Orthorhombic Sc6ZnCd4Si from first principles

This crystal was built from Sc6Zn5Si (Cmmm) by replacing 80% of the Zn by Cd in an ordered pattern.

How was it computed?
The DFT code relaxed the cell in r2SCAN, with the DFT code's soft PAW datasets, plane waves to 500 eV, Gaussian smearing of 0.1 eV. A copy was also relaxed with the hybrid HSE06, PBEsol and the machine-learned potential MACE-MPA-0.

Computing times, on virtual CPUs of a shared AMD EPYC server
Method | k-points | One run
r2SCAN | 8×8×5 | 2.9 min on 1 CPU
PBEsol | 8×8×5 | 1.9 min on 1 CPU
r2SCAN+D3(BJ) | 8×8×5 | 1.7 min on 1 CPU
HSE06 | 8×8×5 | 69 s on 16 CPUs
MACE-MPA-0 | n/a | under 1 s on 1 CPU
One run is the wall time to compute the 12-atom cell from scratch, at fixed geometry with those k-points, plus any analysis of its bands, orbitals and charges, which differs between methods.

HSE06 tends to make a metal's bands too wide and its moments too large, so a GGA is often nearer to measurement. The density of states is a broadened average over interpolated bands, and can be 20% or more from the value at the Fermi level itself.

What does the calculation predict?
Property | r2SCAN | HSE06 | PBEsol | MACE-MPA-0
Formation energy (eV/atom) | −0.390 | −0.378 | −0.385 | −0.343
Volume per atom (Å³) | 20.53 | 20.73 | 19.93 | 20.87
Bulk modulus (GPa) | n/a | n/a | n/a | 64
Density of states within 0.4 eV of E_F (states/eV per atom) | 0.72 | 0.53 | 0.81 | n/a

It has no band gap in r2SCAN, and the states at the Fermi level are mainly Sc d. It has none in HSE06 either.

What is known of its stability?
At 0 K, MACE-MPA-0 finds no imaginary vibration in a supercell of 24 atoms. Its r2SCAN energy of mixing from Sc6Zn5Si and Sc6Cd5Si in the Cmmm structure is +19 meV/atom.

Where are the atoms?
data_Sc6ZnCd4Si
_symmetry_space_group_name_H-M 'Amm2'
_symmetry_Int_Tables_number 38
_cell_length_a 6.857
_cell_length_b 4.873
_cell_length_c 14.75
_cell_angle_alpha 90
_cell_angle_beta 90
_cell_angle_gamma 90
loop_
_atom_site_label
_atom_site_fract_x
_atom_site_fract_y
_atom_site_fract_z
Si1 0.5 0 0.4998
Sc1 0.2631 0 0.0031
Sc2 0.2512 0 0.3367
Sc3 0.2454 0 0.6606
Cd1 0 0 0.4984
Zn1 0 0 0.1677
Cd2 0 0 0.8336
Cd3 0.5 0 0.1776
Cd4 0.5 0 0.8221